Relaxed structures: Ge7Si3

In Ge7Si3, one Ge atom in 21 (site 1 of 7) was replaced by P, As or Sb. All runs used one cell of 30 atoms, in which the atoms and the lattice relaxed.

Ge7Si3 (Cm), relaxed in PBEsol (GPAW):
{"group": "Cm", "cell": {"a": 6.865, "b": 3.964, "c": 16.35, "beta": 98.04}, "sites": [["Ge", "2a", 0.0008, 0, 0.0023], ["Ge", "2a", 0.0489, 0.5, 0.6466], ["Ge", "2a", 0.0996, 0.5, 0.7987], ["Ge", "2a", 0.1499, 0, 0.4498], ["Ge", "2a", 0.2991, 0.5, 0.3973], ["Ge", "2a", 0.3515, 0, 0.0545], ["Ge", "2a", 0.4502, 0.5, 0.8507], ["Si", "2a", 0.1994, 0, 0.5981], ["Si", "2a", 0.2495, 0.5, 0.2486], ["Si", "2a", 0.4011, 0, 0.2034]]}

P substituting for Ge (site 1 of 7) in Ge7Si3 (Cm), 1 in 21, relaxed in PBEsol (GPAW):
30
Lattice="-0.0026 -6.8664 0.0069 -5.9452 -3.4354 -0.0069 1.9527 -1.1274 -16.1097" pbc="T T T"
Ge -2.009 -7.994 -16.091
P -3.989 -4.565 -16.058
Ge -0.029 -4.565 -16.091
Ge -3.992 -9.178 -15.231
Ge -2.041 -5.69 -15.224
Ge 0.005 -2.256 -15.231
Si -3.988 -9.168 -12.819
Si -2.021 -5.701 -12.815
Si -0.002 -2.264 -12.819
Si -3.986 -6.869 -12.134
Si -0.034 -6.848 -12.118
Si -1.992 -3.416 -12.134
Ge -3.978 -6.868 -9.723
Ge -0.023 -6.855 -9.706
Ge -1.989 -3.423 -9.723
Ge -2.002 -8.006 -8.866
Ge -3.975 -4.573 -8.894
Ge -0.015 -4.565 -8.866
Si -2.003 -8.008 -6.464
Si -3.971 -4.575 -6.487
Si -0.014 -4.563 -6.464
Ge -3.99 -9.158 -5.692
Ge -1.988 -5.72 -5.695
Ge -0.011 -2.267 -5.692
Ge -3.976 -9.155 -3.224
Ge -1.993 -5.717 -3.229
Ge -0.007 -2.281 -3.224
Ge -3.973 -6.864 -2.418
Ge -0.015 -6.859 -2.351
Ge -1.99 -3.429 -2.418

As substituting for Ge (site 1 of 7) in Ge7Si3 (Cm), 1 in 21, relaxed in PBEsol (GPAW):
30
Lattice="-0.0002 -6.8839 0.0072 -5.9615 -3.4422 -0.0072 1.9575 -1.1302 -16.1616" pbc="T T T"
Ge -2.01 -8.012 -16.142
As -3.999 -4.575 -16.115
Ge -0.029 -4.579 -16.142
Ge -4 -9.128 -15.249
Ge -1.984 -5.739 -15.238
Ge -0.057 -2.298 -15.249
Si -3.997 -9.177 -12.84
Si -2.016 -5.72 -12.834
Si -0.012 -2.276 -12.84
Si -3.996 -6.878 -12.155
Si -2.004 -3.426 -12.155
Si -0.027 -6.868 -12.145
Ge -3.987 -6.878 -9.744
Ge -0.016 -6.875 -9.734
Ge -1.999 -3.434 -9.744
Ge -2.003 -8.025 -8.899
Ge -3.989 -4.581 -8.914
Ge -0.014 -4.579 -8.899
Si -2.001 -8.024 -6.496
Si -3.986 -4.583 -6.509
Si -0.013 -4.581 -6.496
Ge -3.992 -9.174 -5.725
Ge -1.999 -5.73 -5.728
Ge -0.013 -2.282 -5.725
Ge -3.976 -9.17 -3.257
Ge -2.008 -5.725 -3.262
Ge -0.008 -2.298 -3.257
Ge -3.984 -6.878 -2.428
Ge -0.016 -6.875 -2.446
Ge -1.997 -3.437 -2.428

Sb substituting for Ge (site 1 of 7) in Ge7Si3 (Cm), 1 in 21, relaxed in PBEsol (GPAW):
30
Lattice="-0.0003 -6.9202 0.0003 -5.9929 -3.4604 -0.0003 1.9963 -1.1526 -16.2308" pbc="T T T"
Ge -1.999 -8.073 -16.214
Sb -3.997 -4.613 -16.186
Ge -0.002 -4.613 -16.214
Ge -3.996 -9.081 -15.253
Ge -1.874 -5.839 -15.253
Ge -0.127 -2.379 -15.253
Si -3.996 -9.22 -12.848
Si -1.994 -5.769 -12.848
Si -0.006 -2.309 -12.848
Si -3.997 -6.917 -12.18
Si 0.001 -6.921 -12.183
Si -2.001 -3.461 -12.18
Ge -3.996 -6.915 -9.769
Ge 0.003 -6.922 -9.774
Ge -2.002 -3.462 -9.769
Ge -1.997 -8.072 -8.949
Ge -3.998 -4.612 -8.939
Ge -0.001 -4.615 -8.949
Si -1.995 -8.071 -6.543
Si -3.999 -4.611 -6.536
Si -0.001 -4.617 -6.543
Ge -3.99 -9.223 -5.778
Ge -2.003 -5.764 -5.778
Ge -0.001 -2.313 -5.778
Ge -3.969 -9.211 -3.308
Ge -2.024 -5.752 -3.308
Ge -0.001 -2.338 -3.308
Ge 0 -6.92 -2.597
Ge -3.995 -6.92 -2.448
Ge -1.998 -3.461 -2.448
